Crystal record: K2SeS (P63mc)

This crystal was derived from KTe (P63/mmc) by replacing Te by S, then replacing 50% of the S by Se in an ordered pattern.

How was it computed?
We optimised the atoms and lattice with plane-wave r2SCAN in our DFT code, keeping the symmetry. We then ran the hybrid HSE06 (VASP) on the result. For comparison we relaxed it with PBEsol (our DFT code).

Computing times, on virtual CPUs of a shared AMD EPYC server
Method | k-points | One run
r2SCAN (our DFT code) | 6×6×2 | 32 s on 1 CPU
PBEsol (our DFT code) | 6×6×2 | 20 s on 1 CPU
r2SCAN+D3(BJ) (our DFT code) | 6×6×2 | 20 s on 1 CPU
HSE06 (VASP) | 3×3×1 | not given
DD-RSH-CAM (VASP) | 3×3×1 | not given
One run is the wall time to compute the 8-atom cell from scratch, at fixed geometry with those k-points, plus any analysis of its bands, orbitals and charges, which differs between methods. One run of DD-RSH-CAM (VASP) leaves out the run for its permittivity.

The formation energy's elemental references include the S8 molecule.

What does the calculation predict?
Property | r2SCAN | HSE06 | PBEsol
Band gap (eV) | 1.55 | 2.29 | 1.16
Formation energy (eV/atom) | −1.109 | n/a | −0.927
Volume per atom (Å³) | 32.07 | n/a | 31.01
Mean static permittivity | 6.3 | n/a | n/a
Bulk modulus (GPa) | n/a | n/a | 17
Harmonic-mean electron mass (m_e) | 0.573 | n/a | 0.513

In r2SCAN the gap is direct; the valence edge is mainly Se p and S p. The hybrid DD-RSH-CAM in the program VASP disagrees on the band gap, giving 3.62 eV.

What is known of its stability?
At 0 K, r2SCAN finds no imaginary vibration at the zone centre. Its r2SCAN energy of mixing from KS and KSe in the P63/mmc structure is +9 meV/atom.

Where are the atoms?
The crystal is hexagonal (P63mc). Its primitive cell in fractional coordinates:
a, b, c = 5.161, 5.161, 11.124 Å; α, β, γ = 90°, 90°, 120°
K 0 0 0.9939
K 0 0 0.4939
K 0.3333 0.6667 0.2574
K 0.6667 0.3333 0.7574
Se 0.3333 0.6667 0.6464
Se 0.6667 0.3333 0.1464
S 0.6667 0.3333 0.3523
S 0.3333 0.6667 0.8523